Computed properties of MnAl2PbO6 (R3)

This crystal was modelled from MnTl2SnO6 (R3) by replacing Tl by Al, then replacing Sn by Pb.

How was it computed?
We optimised the atoms and lattice with plane-wave HSE06 in our DFT code, keeping the symmetry. For comparison we relaxed it with r2SCAN (our DFT code).

Computing times, on virtual CPUs of a shared Intel Xeon server
Method | k-points | One run
HSE06 (our DFT code) | 3×3×3 | 2 min on 1 CPU
r2SCAN (our DFT code) | 7×7×7 | 2.6 min on 1 CPU
r2SCAN (our DFT code, second run) | 7×7×7 | 2 min on 1 CPU
HISS (our DFT code) | 3×3×3 | 2.5 min on 1 CPU
One run is the wall time to compute the 10-atom cell from scratch, at fixed geometry with those k-points, plus any analysis of its bands, orbitals and charges, which differs between methods. Semilocal runs correct the energies, forces and stresses of HSE06 (our DFT code) and HISS (our DFT code) for a coarse k-mesh, and a single run's time leaves them out.

Spin-orbit coupling is left out of the properties listed below, though the crystal holds Pb. The formation energy's elemental references include antiferromagnetic fcc Mn. The HSE06 k-mesh is coarse, which can put its gap about 0.05 eV off. Bulk MnAl2PbO6 was computed with parallel spins. At its relaxed geometry under PBEsol, the lower of two antiparallel starts ends about 20 meV per magnetic atom lower, so the moment, gap and stability given are not the ground state's.

Where are the atoms?
The crystal is trigonal (R3). Its primitive cell in extended XYZ format, in Å:
10
Lattice="2.554 1.4746 4.5504 -2.554 1.4746 4.5504 0 -2.9492 4.5504" pbc="T T T"
O -0.231 1.57 7.498
O 1.475 -0.584 7.498
O -1.244 -0.985 7.498
O 0.736 -1.498 5.396
O -1.665 0.111 5.396
O 0.929 1.387 5.396
Mn 0 0 10.824
Pb 0 0 3.337
Al 0 0 13.571
Al 0 0 6.449

What does the calculation predict?
Property | Method and value
Band gap (eV) | HSE06 gives 1.94, r2SCAN gives 1.15
Formation energy (eV/atom) | HSE06 gives −2.094, r2SCAN gives −2.338
Spin moment per atom (μB) | HSE06 gives 0.30, r2SCAN gives 0.30
Volume per atom (Å³) | HSE06 gives 10.28, r2SCAN gives 10.31

GAM typically makes a semiconductor's gap 0.7 eV too narrow. GAM in the program VASP disagrees on the band gap, giving 0.22 eV. PBEsol+DMFT in the program w2dynamics has no result, as its self-consistent loop didn't settle.

What is known of its stability?
At 0 K, PBEsol in our DFT code finds no imaginary vibration at the zone centre.